Hexagonal Rb4PBr from first principles

Rb4PBr was modelled from Cs4PCl (P-6m2; itself made from Cs2S by substitution) by replacing Cs by Rb, then replacing Cl by Br.

PBEsol: plane-wave DFT (GPAW), gave the structure
PET-MAD-S 1.6: machine-learned potential, relaxed for itself
r2SCAN: meta-GGA DFT (GPAW), at the PBEsol geometry
RPBE: plane-wave DFT (Quantum ESPRESSO), at the PBEsol geometry

Computing times, on virtual CPUs of a shared server
Method | k-points | One run
PBEsol (GPAW) | 7×7×5 | 2.3 min on 2 CPUs
RPBE (Quantum ESPRESSO) | 7×7×5 | not given
r2SCAN (GPAW) | 7×7×5 | 3.9 min on 2 CPUs
PET-MAD-S 1.6 | n/a | under 1 s on 1 CPU
One run is the wall time to compute the 6-atom cell from scratch, at fixed geometry with those k-points, plus any analysis of its bands, orbitals and charges, which differs between methods.

A machine-learned potential finds that this structure, once disturbed, distorts and gains at least 66 meV per atom. The density of states is a broadened average over interpolated bands, and can be 20% or more from the value at the Fermi level itself. The orbitals' densities at the program's own Fermi level add up to more than the PBEsol density of states. Two such values in three are over 10% too low, and some by half. The formation energy's elemental references include the Br2 molecule and orthorhombic P.

The crystal is hexagonal (P-6m2). Its primitive cell in extended XYZ format, in Å:
6
Lattice="5.773 0 0 -2.8865 4.9996 0 0 0 7.5702" pbc="T T T"
P 0 3.333 3.785
Br 0 0 0
Rb 2.887 1.667 2.068
Rb 2.887 1.667 5.502
Rb 0 3.333 0
Rb 0 0 3.785

At 0 K, local-orbital PBE+D3(BJ) in the program CP2K finds no imaginary vibration at the zone centre, though PET-MAD-S 1.6 finds it unstable, with imaginary vibration in a supercell of 48 atoms (down to 56i cm⁻¹).

Property | Method and value
Band gap (eV) | PBEsol gives 0.00, r2SCAN gives 0.40, RPBE gives 0.24
Formation energy (eV/atom) | PBEsol gives −0.672, PET-MAD-S 1.6 gives −0.836
Volume per atom (Å³) | PBEsol gives 36.42, PET-MAD-S 1.6 gives 37.66
Bulk modulus (GPa) | PET-MAD-S 1.6 gives 12
Density of states at E_F (states/eV per atom) | PBEsol gives 0.05
Shear modulus (GPa) | PET-MAD-S 1.6 gives 5

It has no band gap in PBEsol, and the states at the Fermi level are mainly P p.